Relaxed structures: Ga3AsSb2

One point defect at a time was put into Ga3AsSb2: Ga vacancy (next to 4 Sb); Sb-on-Ga antisite (next to 4 Sb); As-on-Sb antisite. The perfect cell has 30 atoms. Its lattice was held, and the atoms relaxed.

A neutral Ga vacancy (next to 4 Sb) in Ga3AsSb2 (I-4m2), 30-atom cell, relaxed in PBEsol (VASP):
{"group": "I-4", "cell": {"a": 9.451, "c": 17.836}, "sites": [["As", "2c", 0, 0.5, 0.25], ["As", "8g", 0.1031, 0.7992, 0.7493], ["Ga", "4e", 0, 0, 0.3258], ["Ga", "8g", 0.0903, 0.2954, 0.1722], ["Ga", "8g", 0.1006, 0.2921, 0.8278], ["Ga", "8g", 0.1155, 0.3041, 0.4983], ["Sb", "4f", 0, 0.5, 0.5866], ["Sb", "8g", 0.0833, 0.8369, 0.0765], ["Sb", "8g", 0.0954, 0.7938, 0.4132]]}

A neutral Sb-on-Ga antisite (next to 4 Sb) in Ga3AsSb2 (I-4m2), 30-atom cell, relaxed in PBEsol (VASP):
{"group": "I-4", "cell": {"a": 9.451, "c": 17.836}, "sites": [["As", "2c", 0, 0.5, 0.25], ["As", "8g", 0.0972, 0.8005, 0.7499], ["Ga", "4e", 0, 0, 0.3262], ["Ga", "8g", 0.0945, 0.2996, 0.5011], ["Ga", "8g", 0.1003, 0.3036, 0.8238], ["Ga", "8g", 0.1066, 0.3023, 0.1771], ["Sb", "2a", 0, 0, 0], ["Sb", "4f", 0, 0.5, 0.5877], ["Sb", "8g", 0.102, 0.8015, 0.4133], ["Sb", "8g", 0.1079, 0.7796, 0.096]]}

A neutral As-on-Sb antisite in Ga3AsSb2 (I-4m2), 30-atom cell, relaxed in PBEsol (VASP):
30
Lattice="-8.4534 4.2267 0 -4.2267 -8.4534 0 6.3401 2.1134 8.9182" pbc="T T T"
Ga -4.224 -4.257 0.011
Ga -8.456 -4.196 0.011
Ga -4.227 0 0
Sb -10.597 -4.234 1.532
Sb -2.084 -4.219 1.532
Sb -6.355 0.03 1.532
Sb -2.098 -0.03 1.532
Sb -6.34 -4.227 1.56
Ga -2.113 -6.34 3.108
Ga -6.36 -2.095 3.097
Ga -2.135 -2.128 3.122
Ga -6.319 2.128 3.122
Ga -2.094 2.095 3.097
As -8.449 -2.134 4.48
As -4.259 -2.119 4.477
As 0 -2.113 4.455
As -4.194 2.119 4.477
As -0.005 2.134 4.48
Ga -0.025 -4.226 5.807
Ga -4.227 0 5.815
Ga 0.025 0 5.807
Ga -4.328 -4.218 5.882
Ga -4.126 4.218 5.882
As -2.113 4.227 7.348
Sb 2.098 -4.267 7.366
Sb -2.15 -4.208 7.373
Sb -2.098 0.04 7.366
Sb 2.15 -0.018 7.373
Ga -2.106 2.236 8.833
Ga -2.121 6.217 8.833
